Relaxed structures: YCu4

The amount of Lu in YCu4 was varied, by putting it in place of one Y atom in cells of 30 and 20 atoms. In each cell the atoms and the lattice relaxed.

YCu4 (I4/mmm), relaxed in r2SCAN+SOC:
{"group": "I4/mmm", "cell": {"a": 5.815, "c": 4.499}, "sites": [["Cu", "8j", 0, 0.3027, 0.5], ["Y", "2a", 0, 0, 0]]}

YCu4 (I4/mmm), relaxed in HSE06:
{"group": "I4/mmm", "cell": {"a": 5.886, "c": 4.561}, "sites": [["Cu", "8j", 0, 0.3021, 0.5], ["Y", "2a", 0, 0, 0]]}

Lu substituting for Y in YCu4 (I4/mmm), 16.7% Lu, relaxed in r2SCAN:
{"group": "Cmmm", "cell": {"a": 8.204, "b": 13.437, "c": 8.227}, "sites": [["Cu", "8o", 0.1512, 0, 0.3477], ["Cu", "8o", 0.1523, 0.5, 0.1497], ["Cu", "16r", 0.1513, 0.1632, 0.1503], ["Cu", "16r", 0.1519, 0.3326, 0.3485], ["Lu", "2a", 0, 0, 0], ["Y", "2c", 0, 0.5, 0.5], ["Y", "4i", 0, 0.3317, 0], ["Y", "4j", 0, 0.1663, 0.5]]}

Lu substituting for Y in YCu4 (I4/mmm), 16.7% Lu, relaxed in PBEsol:
{"group": "Cmmm", "cell": {"a": 8.174, "b": 13.263, "c": 8.196}, "sites": [["Cu", "8o", 0.1512, 0, 0.3481], ["Cu", "8o", 0.1521, 0.5, 0.1498], ["Cu", "16r", 0.1513, 0.1638, 0.1502], ["Cu", "16r", 0.1518, 0.3327, 0.3487], ["Lu", "2a", 0, 0, 0], ["Y", "2c", 0, 0.5, 0.5], ["Y", "4i", 0, 0.332, 0], ["Y", "4j", 0, 0.1663, 0.5]]}

Lu substituting for Y in YCu4 (I4/mmm), 16.7% Lu, relaxed in r2SCAN+SOC:
{"group": "Cmmm", "cell": {"a": 8.205, "b": 13.434, "c": 8.226}, "sites": [["Cu", "8o", 0.1511, 0, 0.3476], ["Cu", "8o", 0.1523, 0.5, 0.1497], ["Cu", "16r", 0.1513, 0.1631, 0.1503], ["Cu", "16r", 0.1519, 0.3326, 0.3485], ["Lu", "2a", 0, 0, 0], ["Y", "2c", 0, 0.5, 0.5], ["Y", "4i", 0, 0.3316, 0], ["Y", "4j", 0, 0.1663, 0.5]]}

Lu substituting for Y in YCu4 (I4/mmm), 16.7% Lu, relaxed in HSE06:
{"group": "Cmmm", "cell": {"a": 8.312, "b": 13.598, "c": 8.348}, "sites": [["Cu", "8o", 0.1513, 0, 0.3485], ["Cu", "8o", 0.1521, 0.5, 0.1496], ["Cu", "16r", 0.1514, 0.1642, 0.1499], ["Cu", "16r", 0.1517, 0.3326, 0.3491], ["Lu", "2a", 0, 0, 0], ["Y", "2c", 0, 0.5, 0.5], ["Y", "4i", 0, 0.3322, 0], ["Y", "4j", 0, 0.1661, 0.5]]}

Lu substituting for Y in YCu4 (I4/mmm), 25% Lu, relaxed in r2SCAN:
{"group": "I4/mmm", "cell": {"a": 8.212, "c": 8.938}, "sites": [["Cu", "16l", 0.1508, 0.3477, 0], ["Cu", "16m", 0.151, 0.151, 0.2455], ["Lu", "2a", 0, 0, 0], ["Y", "2b", 0, 0, 0.5], ["Y", "4d", 0, 0.5, 0.25]]}

Lu substituting for Y in YCu4 (I4/mmm), 25% Lu, relaxed in PBEsol:
{"group": "I4/mmm", "cell": {"a": 8.182, "c": 8.823}, "sites": [["Cu", "16l", 0.1509, 0.348, 0], ["Cu", "16m", 0.1509, 0.1509, 0.2461], ["Lu", "2a", 0, 0, 0], ["Y", "2b", 0, 0, 0.5], ["Y", "4d", 0, 0.5, 0.25]]}

Lu substituting for Y in YCu4 (I4/mmm), 25% Lu, relaxed in r2SCAN+SOC:
{"group": "I4/mmm", "cell": {"a": 8.211, "c": 8.936}, "sites": [["Cu", "16l", 0.1508, 0.3477, 0], ["Cu", "16m", 0.151, 0.151, 0.2453], ["Lu", "2a", 0, 0, 0], ["Y", "2b", 0, 0, 0.5], ["Y", "4d", 0, 0.5, 0.25]]}

Lu substituting for Y in YCu4 (I4/mmm), 25% Lu, relaxed in HSE06:
{"group": "I4/mmm", "cell": {"a": 8.327, "c": 9.048}, "sites": [["Cu", "16l", 0.1508, 0.3483, 0], ["Cu", "16m", 0.1508, 0.1508, 0.2466], ["Lu", "2a", 0, 0, 0], ["Y", "2b", 0, 0, 0.5], ["Y", "4d", 0, 0.5, 0.25]]}
